Relaxed structures: ZrS

In ZrS, one Zr atom in 16 was replaced by Fe, Lu or Au. All runs used one cell of 32 atoms, in which the atoms and the lattice relaxed.

Fe substituting for Zr in ZrS (P4/nmm), 1 in 16, spin-polarized, relaxed in r2SCAN:
32
Lattice="0 -7.1521 -5.4248 -7.2185 0.0835 -5.5337 0 7.3191 -5.6425" pbc="T T T"
S -7.179 -1.662 -14.979
S -5.414 0.237 -12.636
Zr -3.601 -1.511 -12.093
Zr -3.59 2.053 -12.142
Zr -5.414 3.631 -10.067
Zr -5.414 -3.592 -9.97
Zr -5.414 0.02 -10.028
Zr -1.777 0.015 -10.03
S -3.649 5.49 -9.554
S -3.605 -1.753 -9.401
S -7.211 1.847 -9.431
S -3.617 1.847 -9.431
S -0.021 1.867 -9.412
S -3.588 -5.368 -9.303
S -1.815 0.14 -7.184
S -5.414 3.771 -7.222
S -1.81 3.783 -7.245
S -5.414 -3.458 -7.07
S -1.8 -3.452 -7.136
S -5.414 0.076 -7.118
Zr -0.009 -1.594 -6.559
Zr -3.58 1.98 -6.621
Zr -0.019 1.97 -6.608
Zr -0.059 5.565 -6.614
Zr -0.029 -5.256 -6.512
Zr -3.551 -1.67 -6.505
Fe -5.414 0.829 -4.923
Zr -1.832 -0.069 -4.496
Zr -1.785 3.56 -4.544
Zr -1.825 -3.676 -4.435
S -0.004 -1.836 -3.867
S -1.794 0.056 -1.65

Fe substituting for Zr in ZrS (P4/nmm), 1 in 16, spin-polarized, relaxed in PBEsol:
32
Lattice="0 -7.1186 -5.3386 -7.1165 0.0583 -5.413 0 7.2352 -5.4874" pbc="T T T"
S -7.115 -1.73 -14.614
S -7.033 1.827 -14.638
S -5.337 0.14 -12.365
Zr -3.555 -1.603 -11.854
Zr -7.115 1.934 -11.901
Zr -3.56 1.934 -11.901
Zr -7.089 5.555 -11.83
Zr -5.337 -3.536 -9.762
Zr -1.736 0.036 -9.761
Zr -5.337 0.06 -9.77
Zr -5.337 3.595 -9.804
S -3.56 5.389 -9.275
S -3.641 -5.408 -9.151
S -3.549 -1.743 -9.205
S -3.538 1.826 -9.244
S -5.337 3.702 -7.068
S -1.815 -3.458 -6.957
S -5.337 0.051 -7.017
S -1.807 0.076 -6.992
S -1.743 3.719 -7.031
S -5.337 -3.485 -6.944
Zr -3.54 1.903 -6.52
Zr -0.018 -5.274 -6.446
Zr -0.004 -1.661 -6.441
Zr -3.586 -1.68 -6.343
Fe -5.337 0.841 -4.971
Zr -1.829 3.501 -4.387
Zr -1.729 -3.676 -4.312
Zr -1.823 -0.022 -4.348
S -0.009 -1.802 -3.792
S -0.021 1.768 -3.831
S -1.752 0.018 -1.579

Fe substituting for Zr in ZrS (P4/nmm), 1 in 16, spin-polarized, relaxed in HSE06:
32
Lattice="0 -7.0891 -5.4516 -7.1835 0.0544 -5.5236 0 7.198 -5.5956" pbc="T T T"
S -7.124 -1.679 -14.958
S -5.388 0.18 -12.641
Zr -7.182 -1.558 -12.069
Zr -3.593 -1.558 -12.069
Zr -3.563 1.967 -12.102
Zr -5.388 -3.61 -9.981
Zr -5.388 -0.034 -10.023
Zr -1.787 -0.033 -10.028
Zr -5.388 3.549 -10.046
S -3.651 5.41 -9.506
S -3.591 -1.781 -9.37
S -7.17 1.781 -9.39
S -3.605 1.781 -9.39
S -0.052 1.817 -9.374
S -3.54 -5.326 -9.302
S -1.774 -3.45 -7.168
S -5.388 0.051 -7.151
S -1.813 0.101 -7.183
S -5.388 3.685 -7.214
S -1.818 3.694 -7.24
S -5.388 -3.458 -7.101
Zr -3.585 1.928 -6.572
Zr -0.029 1.913 -6.579
Zr -0.055 5.442 -6.578
Zr -0.006 -5.216 -6.5
Zr -3.537 -1.702 -6.506
Fe -5.388 0.643 -4.804
Zr -1.841 -3.624 -4.458
Zr -1.805 -0.088 -4.504
Zr -1.751 3.52 -4.531
S -0.001 -1.835 -3.847
S -1.779 0.046 -1.659

Lu substituting for Zr in ZrS (P4/nmm), 1 in 16, relaxed in r2SCAN:
{"group": "I4mm", "cell": {"a": 10.22, "c": 11.076}, "sites": [["Lu", "2a", 0, 0, 0.7695], ["S", "2a", 0, 0, 0.016], ["S", "2a", 0, 0, 0.5183], ["S", "4b", 0, 0.5, 0.0275], ["S", "8c", 0.2499, 0.2499, 0.5241], ["S", "8d", 0, 0.2491, 0.2259], ["S", "8d", 0, 0.253, 0.7279], ["Zr", "2a", 0, 0, 0.2809], ["Zr", "4b", 0, 0.5, 0.2822], ["Zr", "8c", 0.2492, 0.2492, 0.2824], ["Zr", "8d", 0, 0.2512, 0.4693], ["Zr", "8d", 0, 0.2553, 0.9694]]}

Lu substituting for Zr in ZrS (P4/nmm), 1 in 16, relaxed in PBEsol:
{"group": "I4mm", "cell": {"a": 10.146, "c": 10.811}, "sites": [["Lu", "2a", 0, 0, 0.7683], ["S", "2a", 0, 0, 0.019], ["S", "2a", 0, 0, 0.5163], ["S", "4b", 0, 0.5, 0.0246], ["S", "8c", 0.2498, 0.2498, 0.0234], ["S", "8d", 0, 0.2495, 0.2278], ["S", "8d", 0, 0.2535, 0.7278], ["Zr", "2a", 0, 0, 0.2781], ["Zr", "4b", 0, 0.5, 0.2797], ["Zr", "8c", 0.2499, 0.2499, 0.2801], ["Zr", "8d", 0, 0.25, 0.4721], ["Zr", "8d", 0, 0.2535, 0.9712]]}

Lu substituting for Zr in ZrS (P4/nmm), 1 in 16, relaxed in HSE06:
{"group": "I4mm", "cell": {"a": 10.164, "c": 11.017}, "sites": [["Lu", "2a", 0, 0, 0.7694], ["S", "2a", 0, 0, 0.0184], ["S", "2a", 0, 0, 0.5171], ["S", "4b", 0, 0.5, 0.0286], ["S", "8c", 0.2498, 0.2498, 0.5244], ["S", "8d", 0, 0.2493, 0.2253], ["S", "8d", 0, 0.254, 0.7276], ["Zr", "2a", 0, 0, 0.28], ["Zr", "4b", 0, 0.5, 0.2829], ["Zr", "8c", 0.2486, 0.2486, 0.2827], ["Zr", "8d", 0, 0.2524, 0.4687], ["Zr", "8d", 0, 0.2559, 0.9694]]}

Au substituting for Zr in ZrS (P4/nmm), 1 in 16, relaxed in r2SCAN:
{"group": "I4mm", "cell": {"a": 10.162, "c": 11.328}, "sites": [["Au", "2a", 0, 0, 0.8145], ["S", "2a", 0, 0, 0.0588], ["S", "2a", 0, 0, 0.523], ["S", "4b", 0, 0.5, 0.0141], ["S", "8c", 0.2482, 0.2482, 0.0189], ["S", "8d", 0, 0.2506, 0.2296], ["S", "8d", 0, 0.2593, 0.72], ["Zr", "2a", 0, 0, 0.2875], ["Zr", "4b", 0, 0.5, 0.2817], ["Zr", "8c", 0.2479, 0.2479, 0.7815], ["Zr", "8d", 0, 0.2383, 0.9623], ["Zr", "8d", 0, 0.2476, 0.4688]]}

Au substituting for Zr in ZrS (P4/nmm), 1 in 16, relaxed in PBEsol:
{"group": "I4mm", "cell": {"a": 10.082, "c": 11.006}, "sites": [["Au", "2a", 0, 0, 0.8127], ["S", "2a", 0, 0, 0.0567], ["S", "2a", 0, 0, 0.5279], ["S", "4b", 0, 0.5, 0.0161], ["S", "8c", 0.2482, 0.2482, 0.0193], ["S", "8d", 0, 0.2498, 0.2269], ["S", "8d", 0, 0.2571, 0.7202], ["Zr", "2a", 0, 0, 0.2883], ["Zr", "4b", 0, 0.5, 0.2786], ["Zr", "8c", 0.2491, 0.2491, 0.7784], ["Zr", "8d", 0, 0.2402, 0.9649], ["Zr", "8d", 0, 0.2465, 0.4714]]}
